Computed properties of In2S2Se (C2/c)

The starting structure is that of In2S3 (R-3c), with 1/3 of the S replaced by Se in one ordered arrangement.

Method
The geometry is from HSE06 (our DFT code, 420 eV cutoff) under symmetry constraints. Single-point runs followed with TM (VASP). Values from r2SCAN (our DFT code) and the machine-learned potential PET-OMAD-S follow a separate relaxation.

Computing times, on virtual CPUs of a shared AMD EPYC server
Method | k-points | One run
HSE06 (our DFT code) | 6×6×5 | 70 s on 6 CPUs
HSE06 (VASP) | 3×3×2 | not given
r2SCAN (our DFT code) | 6×6×5 | 86 s on 1 CPU
TM (VASP) | 6×6×5 | not given
r2SCAN (our DFT code, second run) | 6×6×5 | 71 s on 1 CPU
PET-OMAD-S | n/a | under 1 s on 1 CPU
One run is the wall time to compute the 10-atom cell from scratch, at fixed geometry with those k-points, plus any analysis of its bands, orbitals and charges, which differs between methods. Semilocal runs correct the energies, forces and stresses of HSE06 (VASP) for a coarse k-mesh, and a single run's time leaves them out.

The formation energy's elemental references include the S8 molecule. TM is Tao and Mo's meta-GGA, which comes from an expansion of the density matrix. TM typically makes a semiconductor's gap 1.0 eV too narrow.

Structure
data_In2S2Se
_symmetry_space_group_name_H-M 'C2/c'
_symmetry_Int_Tables_number 15
_cell_length_a 11.631
_cell_length_b 6.678
_cell_length_c 7.22
_cell_angle_alpha 90
_cell_angle_beta 123.99
_cell_angle_gamma 90
loop_
_atom_site_label
_atom_site_fract_x
_atom_site_fract_y
_atom_site_fract_z
S1 0.3519 0.3979 0.2496
Se1 0 0.4472 0.25
In1 0.1095 0.2413 0.0657

Stability
At 0 K, PBEsol in our DFT code finds no imaginary vibration at the zone centre.

Properties
Property | Method and value
Band gap (eV) | HSE06 gives 0.88, r2SCAN gives 0.50, TM gives 0.38
Formation energy (eV/atom) | HSE06 gives −0.620, r2SCAN gives −0.721, PET-OMAD-S gives −0.532
Volume per atom (Å³) | HSE06 gives 23.25, r2SCAN gives 23.43, PET-OMAD-S gives 23.09
Bulk modulus (GPa) | PET-OMAD-S gives 72
Shear modulus (GPa) | PET-OMAD-S gives 22
Debye temperature from elasticity (K) | PET-OMAD-S gives 240

In HSE06 the gap is indirect; the conduction edge is mainly In s and S s. Local-orbital LDA in the program CP2K disagrees on the band gap, giving 0.00 eV. PBEsol in our DFT code disagrees on the band gap, giving 0.00 eV.